Relaxed structures: Ta3Au

Biaxial strain was applied to Ta3Au in the (001) plane. Positive strain is tensile. The atoms and the rest of the lattice relaxed, so that the only stress is the imposed one.

Ta3Au (Pm-3n), -0.75% biaxial strain in the (001) plane, relaxed in PBEsol (VASP):
{"group": "P4_2/mmc", "cell": {"a": 5.138, "c": 5.198}, "sites": [["Au", "2c", 0, 0.5, 0], ["Ta", "2e", 0, 0, 0.25], ["Ta", "4k", 0.2494, 0.5, 0.5]]}

Ta3Au (Pm-3n), +0.75% biaxial strain in the (001) plane, relaxed in PBEsol (VASP):
{"group": "P4_2/mmc", "cell": {"a": 5.215, "c": 5.156}, "sites": [["Au", "2c", 0, 0.5, 0], ["Ta", "2e", 0, 0, 0.25], ["Ta", "4k", 0.2505, 0.5, 0.5]]}

Ta3Au (Pm-3n), +1.5% biaxial strain in the (001) plane, relaxed in PBEsol (VASP):
{"group": "P4_2/mmc", "cell": {"a": 5.254, "c": 5.136}, "sites": [["Au", "2c", 0, 0.5, 0], ["Ta", "2e", 0, 0, 0.25], ["Ta", "4k", 0.2511, 0.5, 0.5]]}

Ta3Au (Pm-3n), +1.5% biaxial strain in the (001) plane, other dimensions held, relaxed in PBEsol (VASP):
{"group": "P4_2/mmc", "cell": {"a": 5.254, "c": 5.176}, "sites": [["Au", "2c", 0, 0.5, 0], ["Ta", "2e", 0, 0, 0.25], ["Ta", "4k", 0.2508, 0.5, 0.5]]}
